Relaxed structures: Zr2TiCu

The outermost plane of Cu on both faces of a (110) film of Zr2TiCu was replaced by Mn, Ag or Au. The film has 20 atoms in its cell. They relaxed, at the in-plane lattice that an earlier step gave it.

A (110) film of Zr2TiCu, about 11 Å thick, relaxed in PBEsol:
20
Lattice="7.7279 0 0 0 4.3299 0 0 0 21.6602" pbc="T T F"
Zr 2.051 2.165 6.465
Zr 5.677 2.165 6.465
Cu 3.864 0 6.679
Ti 0 0 6.792
Cu 3.864 2.165 8.497
Ti 0 2.165 8.616
Zr 2.062 0 8.673
Zr 5.666 0 8.673
Ti 0 0 10.83
Cu 3.864 0 10.83
Zr 2.049 2.165 10.83
Zr 5.679 2.165 10.83
Zr 2.062 0 12.987
Zr 5.666 0 12.987
Ti 0 2.165 13.045
Cu 3.864 2.165 13.164
Ti 0 0 14.868
Cu 3.864 0 14.982
Zr 2.051 2.165 15.195
Zr 5.677 2.165 15.195

A (110) film of Zr2TiCu, about 11 Å thick, relaxed in r2SCAN:
20
Lattice="7.7279 0 0 0 4.3299 0 0 0 21.6602" pbc="T T F"
Zr 2.045 2.165 6.337
Zr 5.683 2.165 6.337
Cu 3.864 0 6.591
Ti 0 0 6.692
Cu 3.864 2.165 8.377
Ti 0 2.165 8.536
Zr 2.069 0 8.619
Zr 5.659 0 8.619
Ti 0 0 10.83
Cu 3.864 0 10.83
Zr 2.059 2.165 10.83
Zr 5.669 2.165 10.83
Zr 2.069 0 13.041
Zr 5.659 0 13.041
Ti 0 2.165 13.125
Cu 3.864 2.165 13.283
Ti 0 0 14.968
Cu 3.864 0 15.069
Zr 2.045 2.165 15.323
Zr 5.683 2.165 15.323

A (110) film of Zr2TiCu, about 11 Å thick, with Mn for the outermost Cu, relaxed in PBEsol:
20
Lattice="7.7279 0 0 0 4.3299 0 0 0 21.7295" pbc="T T F"
Zr 2.29 2.165 6.481
Zr 5.438 2.165 6.481
Ti 0 0 6.711
Mn 3.864 0 6.783
Ti 0 2.165 8.558
Zr 2.101 0 8.684
Zr 5.627 0 8.684
Cu 3.864 2.165 8.724
Ti 0 0 10.865
Cu 3.864 0 10.865
Zr 1.971 2.165 10.865
Zr 5.757 2.165 10.865
Zr 2.101 0 13.046
Zr 5.627 0 13.046
Cu 3.864 2.165 13.006
Ti 0 2.165 13.171
Mn 3.864 0 14.946
Ti 0 0 15.018
Zr 2.29 2.165 15.249
Zr 5.438 2.165 15.249

A (110) film of Zr2TiCu, about 11 Å thick, with Mn for the outermost Cu, relaxed in r2SCAN:
20
Lattice="7.7279 0 0 0 4.3299 0 0 0 21.7295" pbc="T T F"
Zr 2.284 2.165 6.368
Zr 5.444 2.165 6.368
Ti 0 0 6.631
Mn 3.864 0 6.67
Ti 0 2.165 8.523
Zr 2.106 0 8.629
Zr 5.622 0 8.629
Cu 3.864 2.165 8.628
Ti 0 0 10.865
Cu 3.864 0 10.865
Zr 1.989 2.165 10.865
Zr 5.739 2.165 10.865
Zr 2.106 0 13.101
Zr 5.622 0 13.101
Cu 3.864 2.165 13.102
Ti 0 2.165 13.207
Ti 0 0 15.098
Mn 3.864 0 15.059
Zr 2.284 2.165 15.361
Zr 5.444 2.165 15.361

A (110) film of Zr2TiCu, about 11 Å thick, with Ag for the outermost Cu, relaxed in PBEsol:
20
Lattice="7.7279 0 0 0 4.3299 0 0 0 21.7295" pbc="T T F"
Ag 3.864 0 6.494
Zr 1.826 2.165 6.457
Zr 5.902 2.165 6.457
Ti 0 0 6.916
Cu 3.864 2.165 8.417
Zr 2.088 0 8.719
Zr 5.64 0 8.719
Ti 0 2.165 8.768
Ti 0 0 10.865
Cu 3.864 0 10.865
Zr 2.094 2.165 10.865
Zr 5.634 2.165 10.865
Zr 2.088 0 13.01
Zr 5.64 0 13.01
Ti 0 2.165 12.961
Cu 3.864 2.165 13.313
Ti 0 0 14.813
Ag 3.864 0 15.236
Zr 1.826 2.165 15.273
Zr 5.902 2.165 15.273

A (110) film of Zr2TiCu, about 11 Å thick, with Ag for the outermost Cu, relaxed in r2SCAN:
20
Lattice="7.7279 0 0 0 4.3299 0 0 0 21.7295" pbc="T T F"
Zr 1.81 2.165 6.322
Zr 5.918 2.165 6.322
Ag 3.864 0 6.4
Ti 0 0 6.811
Cu 3.864 2.165 8.324
Zr 2.092 0 8.666
Zr 5.636 0 8.666
Ti 0 2.165 8.688
Ti 0 0 10.865
Cu 3.864 0 10.865
Zr 2.091 2.165 10.865
Zr 5.637 2.165 10.865
Ti 0 2.165 13.042
Zr 2.092 0 13.063
Zr 5.636 0 13.063
Cu 3.864 2.165 13.406
Ti 0 0 14.919
Ag 3.864 0 15.329
Zr 1.81 2.165 15.407
Zr 5.918 2.165 15.407

A (110) film of Zr2TiCu, about 11 Å thick, with Au for the outermost Cu, relaxed in PBEsol:
20
Lattice="7.7279 0 0 0 4.3299 0 0 0 21.7295" pbc="T T F"
Zr 1.943 2.165 6.434
Zr 5.785 2.165 6.434
Au 3.864 0 6.571
Ti 0 0 6.844
Cu 3.864 2.165 8.521
Zr 2.057 0 8.719
Zr 5.671 0 8.719
Ti 0 2.165 8.69
Ti 0 0 10.865
Cu 3.864 0 10.865
Zr 2.064 2.165 10.865
Zr 5.664 2.165 10.865
Zr 2.057 0 13.01
Zr 5.671 0 13.01
Ti 0 2.165 13.04
Cu 3.864 2.165 13.209
Ti 0 0 14.885
Au 3.864 0 15.158
Zr 1.943 2.165 15.295
Zr 5.785 2.165 15.295

A (110) film of Zr2TiCu, about 11 Å thick, with Au for the outermost Cu, relaxed in r2SCAN:
20
Lattice="7.7279 0 0 0 4.3299 0 0 0 21.7295" pbc="T T F"
Zr 1.939 2.165 6.308
Zr 5.789 2.165 6.308
Au 3.864 0 6.484
Ti 0 0 6.743
Cu 3.864 2.165 8.438
Ti 0 2.165 8.601
Zr 2.06 0 8.665
Zr 5.668 0 8.665
Ti 0 0 10.865
Cu 3.864 0 10.865
Zr 2.064 2.165 10.865
Zr 5.663 2.165 10.865
Zr 2.06 0 13.064
Zr 5.668 0 13.064
Ti 0 2.165 13.128
Cu 3.864 2.165 13.291
Ti 0 0 14.987
Au 3.864 0 15.246
Zr 1.939 2.165 15.421
Zr 5.789 2.165 15.421
